Monoclinic Cs2Au2Te5Se from first principles

This crystal was derived from CsAuSe3 (C2/c) by replacing 83.3% of the Se by Te in an ordered pattern.

Method
We optimised the atoms and lattice with plane-wave r2SCAN, keeping the symmetry. We then ran the hybrid HSE06 on the result. For comparison we relaxed it with PBEsol.

Computing times, on virtual CPUs of a shared Intel Xeon server
Method | k-points | One run
r2SCAN | 5×5×4 | 5.6 min on 1 CPU
PBEsol | 5×5×4 | 3.5 min on 1 CPU
HSE06 | 3×3×2 | 2.4 min on 2 CPUs
DD-RSH-CAM+SOC | 3×3×2 | 11 min on 6 CPUs
One run is the wall time to compute the 10-atom cell from scratch, at fixed geometry with those k-points, plus any analysis of its bands, orbitals and charges, which differs between methods. One run of DD-RSH-CAM+SOC leaves out the run for its permittivity.

Spin-orbit coupling is left out of the properties listed below, though the crystal holds Te.

Structure
data_Cs2Au2Te5Se
_symmetry_space_group_name_H-M 'C2'
_symmetry_Int_Tables_number 5
_cell_length_a 7.132
_cell_length_b 13.51
_cell_length_c 8.323
_cell_angle_alpha 90
_cell_angle_beta 104.05
_cell_angle_gamma 90
loop_
_atom_site_label
_atom_site_fract_x
_atom_site_fract_y
_atom_site_fract_z
Te1 0 0.807 0.5
Se1 0 0.184 0
Te2 0.2273 0.4337 0.2992
Te3 0.2586 0.0699 0.1898
Cs1 0 0.1768 0.5
Cs2 0 0.8206 0
Au1 0 0.451 0.5
Au2 0 0.5533 0

Properties
Property | Method and value
Band gap (eV) | r2SCAN gives 0.95, HSE06 gives 1.34, PBEsol gives 0.33
Formation energy (eV/atom) | r2SCAN gives −0.530, PBEsol gives −0.405
Volume per atom (Å³) | r2SCAN gives 38.90, PBEsol gives 35.34
Bulk modulus (GPa) | PBEsol gives 17

In r2SCAN the gap is indirect; the valence edge is mainly Te p; the conduction edge is mainly Te p and Se p.

Stability
At 0 K, r2SCAN finds a vibration that is very soft or unstable. Its r2SCAN energy of mixing from CsAuSe3 and CsAuTe3 in the C2/c structure is +7 meV/atom.